Ti3TaCN3 (P4/mmm)

This crystal was modelled from Ti3HfCN3 (P4/mmm; itself made from TiN by substitution) by replacing Hf by Ta.

Our DFT code relaxed the cell in r2SCAN, with our DFT code's soft PAW datasets, plane waves to 500 eV, Gaussian smearing of 0.1 eV. A copy was also relaxed with the hybrid HSE06 (our DFT code), PBEsol (our DFT code) and the machine-learned potential SevenNet-l3i5.

Computing times, on virtual CPUs of a shared AMD EPYC server
Method | k-points | One run
r2SCAN (our DFT code) | 9×9×9 | 42 s on 1 CPU
r2SCAN (VASP) | 9×9×9 | not given
PBEsol (our DFT code) | 9×9×9 | 31 s on 1 CPU
mBEEF (VASP) | 9×9×9 | not given
r2SCAN+SOC (our DFT code) | 9×9×9 | 2 min on 2 CPUs
HSE06 (our DFT code) | 7×7×7 | 74 s on 2 CPUs
SevenNet-l3i5 | n/a | under 1 s on 1 CPU
One run is the wall time to compute the 8-atom cell from scratch, at fixed geometry with those k-points, plus any analysis of its bands, orbitals and charges, which differs between methods.

The formation energy's elemental references include diamond-cubic C. HSE06 tends to make a metal's bands too wide and its moments too large, so a GGA is often nearer to measurement. The density of states is a broadened average over interpolated bands, and can be 20% or more from the value at the Fermi level itself.

Property | r2SCAN | HSE06 | PBEsol | SevenNet-l3i5
Formation energy (eV/atom) | −1.589 | −1.507 | −1.559 | −1.436
Volume per atom (Å³) | 9.95 | 9.79 | 9.76 | 10.07
Bulk modulus (GPa) | n/a | n/a | 311 | 270
Density of states at E_F (states/eV per atom) | 0.38 | 0.27 | 0.38 | n/a
Shear modulus (GPa) | n/a | n/a | 210 | 137
Debye temperature from elasticity (K) | n/a | n/a | 788 | 643
Highest phonon at Γ (cm⁻¹) | n/a | 703 | 687 | 599

It has no band gap in r2SCAN, and the states at the Fermi level are mainly Ti d. It has none in HSE06 either. The tight-binding model GFN1-xTB disagrees on the volume per atom, giving 8.67 Å³.

At 0 K, PBEsol finds an imaginary vibration in a supercell of 216 atoms, which may only come from too few k-points, though HSE06 finds no imaginary vibration at the zone centre.

The crystal is tetragonal (P4/mmm). Its primitive cell in POSCAR format:
Ti3TaCN3
1.0
4.2959 0 0
0 4.2959 0
0 0 4.3114
C N Ti Ta
1 3 3 1
Direct
0 0 0.5
0.5 0.5 0.5
0 0.5 0
0.5 0 0
0.5 0 0.5
0 0.5 0.5
0.5 0.5 0
0 0 0